Relaxed structures: Y2Ir3PdGa4

In Y2Ir3PdGa4, one Ir atom in 9 (4-fold site) was replaced by Co or Ru. All runs used one cell of 30 atoms, in which the atoms and the lattice relaxed.

Y2Ir3PdGa4 (C222), relaxed in r2SCAN:
{"group": "C222", "cell": {"a": 5.866, "b": 5.868, "c": 10.427}, "sites": [["Ga", "2c", 0, 0.5, 0.5], ["Ga", "2d", 0, 0, 0.5], ["Ga", "4k", 0.25, 0.25, 0.8698], ["Ir", "2a", 0, 0, 0], ["Ir", "4k", 0.25, 0.25, 0.6359], ["Pd", "2b", 0, 0.5, 0], ["Y", "4k", 0.25, 0.25, 0.2482]]}

Y2Ir3PdGa4 (C222), relaxed in PBEsol:
{"group": "C222", "cell": {"a": 5.796, "b": 5.798, "c": 10.504}, "sites": [["Ga", "2c", 0, 0.5, 0.5], ["Ga", "2d", 0, 0, 0.5], ["Ga", "4k", 0.25, 0.25, 0.8687], ["Ir", "2a", 0, 0, 0], ["Ir", "4k", 0.25, 0.25, 0.6372], ["Pd", "2b", 0, 0.5, 0], ["Y", "4k", 0.25, 0.25, 0.2482]]}

Y2Ir3PdGa4 (C222), relaxed in HSE06:
{"group": "C222", "cell": {"a": 5.876, "b": 5.878, "c": 10.4}, "sites": [["Ga", "2c", 0, 0.5, 0.5], ["Ga", "2d", 0, 0, 0.5], ["Ga", "4k", 0.25, 0.25, 0.1293], ["Ir", "2a", 0, 0, 0], ["Ir", "4k", 0.25, 0.25, 0.3639], ["Pd", "2b", 0, 0.5, 0], ["Y", "4k", 0.25, 0.25, 0.7517]]}

Y2Ir3PdGa4 (C222), relaxed in HISS:
{"group": "C222", "cell": {"a": 5.874, "b": 5.878, "c": 10.307}, "sites": [["Ga", "2c", 0, 0.5, 0.5], ["Ga", "2d", 0, 0, 0.5], ["Ga", "4k", 0.25, 0.25, 0.1289], ["Ir", "2a", 0, 0, 0], ["Ir", "4k", 0.25, 0.25, 0.3645], ["Pd", "2b", 0, 0.5, 0], ["Y", "4k", 0.25, 0.25, 0.7508]]}

Co substituting for Ir (4-fold site) in Y2Ir3PdGa4 (C222), 1 in 9, relaxed in r2SCAN:
{"group": "C222", "cell": {"a": 5.833, "b": 17.505, "c": 10.452}, "sites": [["Co", "2a", 0, 0, 0], ["Ga", "2c", 0, 0.5, 0.5], ["Ga", "2d", 0, 0, 0.5], ["Ga", "4h", 0, 0.1678, 0.5], ["Ga", "4h", 0, 0.3327, 0.5], ["Ga", "4k", 0.25, 0.25, 0.1268], ["Ga", "8l", 0.2402, 0.0794, 0.8711], ["Ir", "4g", 0, 0.336, 0], ["Ir", "4k", 0.25, 0.25, 0.3609], ["Ir", "8l", 0.2489, 0.0838, 0.6367], ["Pd", "2b", 0, 0.5, 0], ["Pd", "4g", 0, 0.1648, 0], ["Y", "4k", 0.25, 0.25, 0.7565], ["Y", "8l", 0.2441, 0.4156, 0.249]]}

Co substituting for Ir (4-fold site) in Y2Ir3PdGa4 (C222), 1 in 9, relaxed in PBEsol:
{"group": "C222", "cell": {"a": 5.76, "b": 17.307, "c": 10.529}, "sites": [["Co", "2a", 0, 0, 0], ["Ga", "2c", 0, 0.5, 0.5], ["Ga", "2d", 0, 0, 0.5], ["Ga", "4h", 0, 0.168, 0.5], ["Ga", "4h", 0, 0.3325, 0.5], ["Ga", "4k", 0.25, 0.25, 0.1274], ["Ga", "8l", 0.2394, 0.079, 0.8698], ["Ir", "4g", 0, 0.3363, 0], ["Ir", "4k", 0.25, 0.25, 0.359], ["Ir", "8l", 0.2488, 0.084, 0.6379], ["Pd", "2b", 0, 0.5, 0], ["Pd", "4g", 0, 0.1645, 0], ["Y", "4k", 0.25, 0.25, 0.7574], ["Y", "8l", 0.2435, 0.4154, 0.2497]]}

Co substituting for Ir (4-fold site) in Y2Ir3PdGa4 (C222), 1 in 9, relaxed in HSE06:
{"group": "C222", "cell": {"a": 5.852, "b": 17.549, "c": 10.403}, "sites": [["Co", "2a", 0, 0, 0], ["Ga", "2c", 0, 0.5, 0.5], ["Ga", "2d", 0, 0, 0.5], ["Ga", "4h", 0, 0.167, 0.5], ["Ga", "4h", 0, 0.3337, 0.5], ["Ga", "4k", 0.25, 0.25, 0.1274], ["Ga", "8l", 0.2409, 0.0801, 0.8733], ["Ir", "4g", 0, 0.3353, 0], ["Ir", "4k", 0.25, 0.25, 0.3624], ["Ir", "8l", 0.2483, 0.0833, 0.6379], ["Pd", "2b", 0, 0.5, 0], ["Pd", "4g", 0, 0.1657, 0], ["Y", "4k", 0.25, 0.25, 0.7544], ["Y", "8l", 0.2442, 0.4158, 0.2477]]}

Co substituting for Ir (4-fold site) in Y2Ir3PdGa4 (C222), 1 in 9, relaxed in HISS:
{"group": "C222", "cell": {"a": 5.869, "b": 17.613, "c": 10.26}, "sites": [["Co", "2a", 0, 0, 0], ["Ga", "2c", 0, 0.5, 0.5], ["Ga", "2d", 0, 0, 0.5], ["Ga", "4h", 0, 0.1659, 0.5], ["Ga", "4h", 0, 0.335, 0.5], ["Ga", "4k", 0.25, 0.25, 0.1288], ["Ga", "8l", 0.2414, 0.0808, 0.875], ["Ir", "4g", 0, 0.3347, 0], ["Ir", "4k", 0.25, 0.25, 0.3655], ["Ir", "8l", 0.2477, 0.0825, 0.6381], ["Pd", "2b", 0, 0.5, 0], ["Pd", "4g", 0, 0.1667, 0], ["Y", "4k", 0.25, 0.25, 0.7508], ["Y", "8l", 0.2436, 0.4159, 0.2469]]}

Ru substituting for Ir (4-fold site) in Y2Ir3PdGa4 (C222), 1 in 9, relaxed in r2SCAN:
{"group": "C222", "cell": {"a": 5.875, "b": 17.634, "c": 10.396}, "sites": [["Ga", "2c", 0, 0.5, 0.5], ["Ga", "2d", 0, 0, 0.5], ["Ga", "4h", 0, 0.1681, 0.5], ["Ga", "4h", 0, 0.3319, 0.5], ["Ga", "4k", 0.25, 0.25, 0.1265], ["Ga", "8l", 0.2477, 0.0817, 0.8691], ["Ir", "4g", 0, 0.3352, 0], ["Ir", "4k", 0.25, 0.25, 0.3614], ["Ir", "8l", 0.2498, 0.4158, 0.6342], ["Pd", "2b", 0, 0.5, 0], ["Pd", "4g", 0, 0.1657, 0], ["Ru", "2a", 0, 0, 0], ["Y", "4k", 0.25, 0.25, 0.7559], ["Y", "8l", 0.2484, 0.4162, 0.25]]}

Ru substituting for Ir (4-fold site) in Y2Ir3PdGa4 (C222), 1 in 9, relaxed in PBEsol:
{"group": "C222", "cell": {"a": 5.809, "b": 17.419, "c": 10.466}, "sites": [["Ga", "2c", 0, 0.5, 0.5], ["Ga", "2d", 0, 0, 0.5], ["Ga", "4h", 0, 0.1682, 0.5], ["Ga", "4h", 0, 0.3318, 0.5], ["Ga", "4k", 0.25, 0.25, 0.1275], ["Ga", "8l", 0.2475, 0.0817, 0.8679], ["Ir", "4g", 0, 0.3353, 0], ["Ir", "4k", 0.25, 0.25, 0.3599], ["Ir", "8l", 0.2498, 0.4157, 0.6355], ["Pd", "2b", 0, 0.5, 0], ["Pd", "4g", 0, 0.1656, 0], ["Ru", "2a", 0, 0, 0], ["Y", "4k", 0.25, 0.25, 0.7564], ["Y", "8l", 0.2484, 0.4162, 0.2502]]}

Ru substituting for Ir (4-fold site) in Y2Ir3PdGa4 (C222), 1 in 9, relaxed in HSE06:
{"group": "C222", "cell": {"a": 5.908, "b": 17.734, "c": 10.29}, "sites": [["Ga", "2c", 0, 0.5, 0.5], ["Ga", "2d", 0, 0, 0.5], ["Ga", "4h", 0, 0.1679, 0.5], ["Ga", "4h", 0, 0.3321, 0.5], ["Ga", "4k", 0.25, 0.25, 0.1255], ["Ga", "8l", 0.2473, 0.0817, 0.871], ["Ir", "4g", 0, 0.335, 0], ["Ir", "4k", 0.25, 0.25, 0.3621], ["Ir", "8l", 0.2497, 0.4159, 0.6341], ["Pd", "2b", 0, 0.5, 0], ["Pd", "4g", 0, 0.1661, 0], ["Ru", "2a", 0, 0, 0], ["Y", "4k", 0.25, 0.25, 0.7559], ["Y", "8l", 0.2486, 0.4165, 0.2485]]}

Ru substituting for Ir (4-fold site) in Y2Ir3PdGa4 (C222), 1 in 9, relaxed in HISS:
{"group": "C222", "cell": {"a": 5.922, "b": 17.769, "c": 10.158}, "sites": [["Ga", "2c", 0, 0.5, 0.5], ["Ga", "2d", 0, 0, 0.5], ["Ga", "4h", 0, 0.1676, 0.5], ["Ga", "4h", 0, 0.3323, 0.5], ["Ga", "4k", 0.25, 0.25, 0.1255], ["Ga", "8l", 0.2474, 0.0818, 0.872], ["Ir", "4g", 0, 0.3348, 0], ["Ir", "4k", 0.25, 0.25, 0.3635], ["Ir", "8l", 0.2497, 0.416, 0.6333], ["Pd", "2b", 0, 0.5, 0], ["Pd", "4g", 0, 0.1665, 0], ["Ru", "2a", 0, 0, 0], ["Y", "4k", 0.25, 0.25, 0.7551], ["Y", "8l", 0.2492, 0.4168, 0.248]]}
